Relaxed structures: In2BAs3

Films of In2BAs3 with (11-20) faces were cut to different thicknesses. Each has the bulk's composition, and bare surfaces. Indices refer to the conventional cell of the ordered crystal (P3m1). The in-plane lattice was held at the bulk's, and all atoms relaxed.

The (11-20) surface of In2BAs3 (P3m1), 4.0 Å film, relaxed in PBEsol (VASP):
12
Lattice="10.0533 0 0 0 6.9293 0 0 0 15.0006" pbc="T T F"
As 6.908 6.093 6.025
As 0.492 3.414 6.137
As 3.092 1.439 6.948
In 9.272 5.505 7.071
B 2.223 3.317 7.207
In 5.659 1.019 7.394
In 5.659 4.484 7.607
B 2.223 6.782 7.793
In 9.272 2.041 7.929
As 3.092 4.904 8.052
As 0.492 6.879 8.864
As 6.908 2.629 8.976

The (11-20) surface of In2BAs3 (P3m1), 6.0 Å film, relaxed in PBEsol (VASP):
18
Lattice="10.0533 0 0 0 6.9293 0 0 0 17.0011" pbc="T T F"
As 6.665 5.566 6.009
As 0.594 3.369 6.208
In 9.223 5.487 6.658
In 5.764 0.909 6.794
As 3.143 1.489 7.245
B 2.095 3.365 7.616
As 0.233 0.086 8.501
As 6.913 2.499 8.501
In 9.557 2.603 8.501
In 5.833 4.914 8.501
As 3.161 4.974 8.501
B 2.277 6.916 8.501
B 2.095 3.365 9.385
As 3.143 1.489 9.756
In 5.764 0.909 10.207
In 9.223 5.487 10.344
As 0.594 3.369 10.794
As 6.665 5.566 10.992

The (11-20) surface of In2BAs3 (P3m1), 8.0 Å film, relaxed in PBEsol (VASP):
24
Lattice="10.0533 0 0 0 6.9293 0 0 0 19.0017" pbc="T T F"
As 6.694 5.709 5.939
As 0.645 3.381 6.087
In 9.246 5.519 6.704
In 5.541 0.908 6.919
As 2.91 1.32 6.896
B 2.288 3.326 7.284
In 9.471 2.424 8.254
In 5.778 4.764 8.255
As 6.848 2.419 8.548
As 0.365 0.037 8.558
B 2.434 0.119 8.625
As 3.073 4.72 8.606
As 3.073 1.255 10.396
As 0.365 3.502 10.444
B 2.434 3.584 10.377
As 6.848 5.883 10.454
In 5.778 1.299 10.747
In 9.471 5.889 10.747
B 2.288 6.791 11.718
In 5.541 4.372 12.083
As 2.91 4.785 12.106
In 9.246 2.055 12.297
As 0.645 6.846 12.915
As 6.694 2.244 13.063
